Relaxed structures: Ru4Ir4Ni

Films of Ru4Ir4Ni with (001) faces were cut to different thicknesses. Each has the bulk's composition, and bare surfaces. Indices refer to the conventional cell of the ordered crystal (I4/mmm). The in-plane lattice was held at the bulk's, and all atoms relaxed.

The (001) surface of Ru4Ir4Ni (I4/mmm), 3.8 Å film, relaxed in r2SCAN:
18
Lattice="8.0391 0 0 0 8.0391 0 0 0 14.8792" pbc="T T F"
Ni 4.02 4.02 6.542
Ir 1.305 1.305 6.638
Ru 4.02 1.297 6.59
Ir 6.734 1.305 6.638
Ru 1.297 4.02 6.59
Ru 6.742 4.02 6.59
Ir 1.305 6.734 6.638
Ru 4.02 6.742 6.59
Ir 6.734 6.734 6.638
Ir 2.715 2.715 8.241
Ir 5.324 2.715 8.241
Ir 2.715 5.324 8.241
Ir 5.324 5.324 8.241
Ni 0 0 8.338
Ru 2.723 0 8.289
Ru 5.316 0 8.289
Ru 0 2.723 8.289
Ru 0 5.316 8.289

The (001) surface of Ru4Ir4Ni (I4/mmm), 3.8 Å film, relaxed in PBEsol:
18
Lattice="8.0066 0 0 0 8.0066 0 0 0 14.8792" pbc="T T F"
Ir 1.302 1.302 6.634
Ru 4.003 1.295 6.591
Ir 6.704 1.302 6.634
Ru 1.295 4.003 6.591
Ni 4.003 4.003 6.551
Ru 6.712 4.003 6.591
Ir 1.302 6.704 6.634
Ru 4.003 6.712 6.591
Ir 6.704 6.704 6.634
Ir 2.701 2.701 8.245
Ir 5.306 2.701 8.245
Ir 2.701 5.306 8.245
Ir 5.306 5.306 8.245
Ni 0 0 8.328
Ru 2.709 0 8.288
Ru 5.298 0 8.288
Ru 0 2.709 8.288
Ru 0 5.298 8.288

The (001) surface of Ru4Ir4Ni (I4/mmm), 5.6 Å film, relaxed in r2SCAN:
27
Lattice="8.0391 0 0 0 8.0391 0 0 0 16.7584" pbc="T T F"
Ir 1.311 1.311 6.587
Ru 4.02 1.328 6.567
Ir 6.728 1.311 6.587
Ru 1.328 4.02 6.567
Ru 6.711 4.02 6.567
Ir 1.311 6.728 6.587
Ru 4.02 6.711 6.567
Ir 6.728 6.728 6.587
Ni 4.02 4.02 6.688
Ni 0 0 8.379
Ru 2.748 0 8.379
Ru 5.291 0 8.379
Ru 0 2.748 8.379
Ir 2.667 2.667 8.379
Ir 5.373 2.667 8.379
Ru 0 5.291 8.379
Ir 2.667 5.373 8.379
Ir 5.373 5.373 8.379
Ni 4.02 4.02 10.071
Ir 1.311 1.311 10.171
Ru 4.02 1.328 10.191
Ir 6.728 1.311 10.171
Ru 1.328 4.02 10.191
Ru 6.711 4.02 10.191
Ir 1.311 6.728 10.171
Ru 4.02 6.711 10.191
Ir 6.728 6.728 10.171

The (001) surface of Ru4Ir4Ni (I4/mmm), 5.6 Å film, relaxed in PBEsol:
27
Lattice="8.0066 0 0 0 8.0066 0 0 0 16.7584" pbc="T T F"
Ir 1.308 1.308 6.592
Ru 4.003 1.322 6.571
Ir 6.699 1.308 6.592
Ru 1.322 4.003 6.571
Ru 6.685 4.003 6.571
Ir 1.308 6.699 6.592
Ru 4.003 6.685 6.571
Ir 6.699 6.699 6.592
Ni 4.003 4.003 6.68
Ni 0 0 8.379
Ru 2.731 0 8.379
Ru 5.276 0 8.379
Ru 0 2.731 8.379
Ir 2.659 2.659 8.379
Ir 5.348 2.659 8.379
Ru 0 5.276 8.379
Ir 2.659 5.348 8.379
Ir 5.348 5.348 8.379
Ni 4.003 4.003 10.079
Ir 1.308 1.308 10.166
Ru 4.003 1.322 10.188
Ir 6.699 1.308 10.166
Ru 1.322 4.003 10.188
Ru 6.685 4.003 10.188
Ir 1.308 6.699 10.166
Ru 4.003 6.685 10.188
Ir 6.699 6.699 10.166

The (001) surface of Ru4Ir4Ni (I4/mmm), 7.5 Å film, relaxed in r2SCAN:
36
Lattice="8.0391 0 0 0 8.0391 0 0 0 18.6377" pbc="T T F"
Ir 1.299 1.299 6.593
Ru 4.02 1.336 6.553
Ir 6.74 1.299 6.593
Ru 1.336 4.02 6.553
Ru 6.703 4.02 6.553
Ir 1.299 6.74 6.593
Ru 4.02 6.703 6.553
Ir 6.74 6.74 6.593
Ni 4.02 4.02 6.674
Ru 2.736 0 8.309
Ru 5.303 0 8.309
Ru 0 2.736 8.309
Ir 2.665 2.665 8.318
Ir 5.375 2.665 8.318
Ru 0 5.303 8.309
Ir 2.665 5.375 8.318
Ir 5.375 5.375 8.318
Ni 0 0 8.476
Ni 4.02 4.02 10.161
Ru 4.02 1.283 10.328
Ir 1.355 1.355 10.319
Ir 6.684 1.355 10.319
Ru 1.283 4.02 10.328
Ru 6.756 4.02 10.328
Ir 1.355 6.684 10.319
Ir 6.684 6.684 10.319
Ru 4.02 6.756 10.328
Ni 0 0 11.963
Ir 2.72 2.72 12.045
Ir 5.319 2.72 12.045
Ir 2.72 5.319 12.045
Ir 5.319 5.319 12.045
Ru 2.683 0 12.085
Ru 5.356 0 12.085
Ru 0 2.683 12.085
Ru 0 5.356 12.085

The (001) surface of Ru4Ir4Ni (I4/mmm), 7.5 Å film, relaxed in PBEsol:
36
Lattice="8.0066 0 0 0 8.0066 0 0 0 18.6377" pbc="T T F"
Ir 1.298 1.298 6.599
Ru 4.003 1.325 6.563
Ir 6.709 1.298 6.599
Ru 1.325 4.003 6.563
Ru 6.682 4.003 6.563
Ir 1.298 6.709 6.599
Ru 4.003 6.682 6.563
Ir 6.709 6.709 6.599
Ni 4.003 4.003 6.67
Ru 2.719 0 8.32
Ru 5.288 0 8.32
Ru 0 2.719 8.32
Ir 2.655 2.655 8.325
Ir 5.351 2.655 8.325
Ru 0 5.288 8.32
Ir 2.655 5.351 8.325
Ir 5.351 5.351 8.325
Ni 0 0 8.468
Ni 4.003 4.003 10.169
Ir 1.348 1.348 10.313
Ru 4.003 1.284 10.318
Ir 6.659 1.348 10.313
Ru 1.284 4.003 10.318
Ru 6.722 4.003 10.318
Ir 1.348 6.659 10.313
Ru 4.003 6.722 10.318
Ir 6.659 6.659 10.313
Ni 0 0 11.968
Ir 2.706 2.706 12.039
Ir 5.301 2.706 12.039
Ir 2.706 5.301 12.039
Ir 5.301 5.301 12.039
Ru 2.679 0 12.075
Ru 5.328 0 12.075
Ru 0 2.679 12.075
Ru 0 5.328 12.075
